Relaxed structures: Mg3Y2Cu

The amount of Mn in Mg3Y2Cu was varied, by putting it in place of one Mg atom in cells of 36 and 12 atoms. In each cell the atoms and the lattice relaxed.

Mg3Y2Cu (P63/mmc), relaxed in PBEsol:
{"group": "P6_3/mmc", "cell": {"a": 5.866, "c": 9.095}, "sites": [["Cu", "2a", 0, 0, 0], ["Mg", "6h", 0.1634, 0.3268, 0.75], ["Y", "4f", "1/3", "2/3", 0.0586]]}

Mg3Y2Cu (P63/mmc), relaxed in HSE06:
{"group": "P6_3/mmc", "cell": {"a": 5.914, "c": 9.395}, "sites": [["Cu", "2a", 0, 0, 0], ["Mg", "6h", 0.1646, 0.3292, 0.75], ["Y", "4f", "1/3", "2/3", 0.0605]]}

Mn substituting for Mg in Mg3Y2Cu (P63/mmc), 5.56% Mn, spin-polarized, relaxed in PBEsol:
{"group": "C2", "cell": {"a": 17.443, "b": 10.086, "c": 10.819, "beta": 122.56}, "sites": [["Cu", "4c", 0.0818, 0.6045, 0.7432], ["Cu", "4c", 0.0823, 0.0839, 0.2497], ["Cu", "4c", 0.2489, 0.0743, 0.7507], ["Mg", "2a", 0, 0.9179, 0], ["Mg", "4c", 0.0803, 0.506, 0.5003], ["Mg", "4c", 0.0825, 0.1642, 0.0002], ["Mg", "4c", 0.0828, 0.9978, 0.4993], ["Mg", "4c", 0.0856, 0.6629, 0.0045], ["Mg", "4c", 0.165, 0.4202, 0.9925], ["Mg", "4c", 0.1687, 0.2448, 0.5025], ["Mg", "4c", 0.2476, 0.0007, 0.4994], ["Mg", "4c", 0.2494, 0.6655, 0.0037], ["Mn", "2b", 0, 0.7533, 0.5], ["Y", "4c", 0.0619, 0.253, 0.6901], ["Y", "4c", 0.0715, 0.4108, 0.1929], ["Y", "4c", 0.0922, 0.7463, 0.3137], ["Y", "4c", 0.1028, 0.9172, 0.8051], ["Y", "4c", 0.2192, 0.7486, 0.6883], ["Y", "4c", 0.2253, 0.9136, 0.1931]]}

Mn substituting for Mg in Mg3Y2Cu (P63/mmc), 5.56% Mn, spin-polarized, relaxed in r2SCAN:
{"group": "C2", "cell": {"a": 17.608, "b": 10.159, "c": 10.986, "beta": 122.29}, "sites": [["Cu", "4c", 0.0824, 0.4319, 0.2452], ["Cu", "4c", 0.0851, 0.917, 0.7499], ["Cu", "4c", 0.25, 0.4119, 0.7496], ["Mg", "2b", 0, 0.7519, 0.5], ["Mg", "4c", 0.0806, 0.3389, 0.9999], ["Mg", "4c", 0.0815, 0.9976, 0.4982], ["Mg", "4c", 0.0835, 0.8317, 0.9992], ["Mg", "4c", 0.0852, 0.497, 0.5026], ["Mg", "4c", 0.1654, 0.2534, 0.4947], ["Mg", "4c", 0.1676, 0.0786, 0.0009], ["Mg", "4c", 0.2481, 0.834, 0.0006], ["Mg", "4c", 0.2492, 0.4983, 0.503], ["Mn", "2a", 0, 0.5847, 0], ["Y", "4c", 0.0628, 0.0856, 0.1898], ["Y", "4c", 0.0686, 0.2465, 0.692], ["Y", "4c", 0.096, 0.5813, 0.8124], ["Y", "4c", 0.1036, 0.7493, 0.3065], ["Y", "4c", 0.2239, 0.5812, 0.1899], ["Y", "4c", 0.2267, 0.7475, 0.6929]]}

Mn substituting for Mg in Mg3Y2Cu (P63/mmc), 16.7% Mn, spin-polarized, relaxed in PBEsol:
12
Lattice="5.8097 0 0 -2.9048 4.9859 0 0 0 8.9623" pbc="T T T"
Cu 2.905 4.846 0.058
Y 0 3.321 0.582
Mg 1.415 0.783 2.241
Mg 4.395 0.783 2.241
Mn 2.905 3.299 2.241
Y 0 3.321 3.899
Cu 2.905 4.846 4.423
Y 2.905 1.787 4.929
Mg 0 1.666 6.722
Mg -1.46 4.231 6.722
Mg 1.46 4.231 6.722
Y 2.905 1.787 8.515

Mn substituting for Mg in Mg3Y2Cu (P63/mmc), 16.7% Mn, spin-polarized, relaxed in r2SCAN:
12
Lattice="5.8581 0 0 -2.929 5.0591 0 0 0 9.1734" pbc="T T T"
Cu 2.929 4.952 0.044
Y 0 3.386 0.578
Mg 1.427 0.817 2.293
Mg 4.431 0.817 2.293
Mn 2.929 3.382 2.293
Y 0 3.386 4.008
Cu 2.929 4.952 4.543
Y 2.929 1.761 5.074
Mg 0 1.669 6.88
Mg -1.484 4.265 6.88
Mg 1.484 4.265 6.88
Y 2.929 1.761 8.686

Mn substituting for Mg in Mg3Y2Cu (P63/mmc), 16.7% Mn, spin-polarized, relaxed in HSE06 (doubtful):
12
Lattice="5.8935 0 0 -2.9467 5.1211 0 0 0 9.2565" pbc="T T T"
Cu 2.947 5.041 0.028
Y 0 3.434 0.583
Mg 1.445 0.847 2.314
Mg 4.448 0.847 2.314
Mn 2.947 3.431 2.314
Y 0 3.434 4.045
Cu 2.947 5.041 4.6
Y 2.947 1.749 5.152
Mg 0 1.685 6.942
Mg -1.491 4.295 6.942
Mg 1.491 4.295 6.942
Y 2.947 1.749 8.733
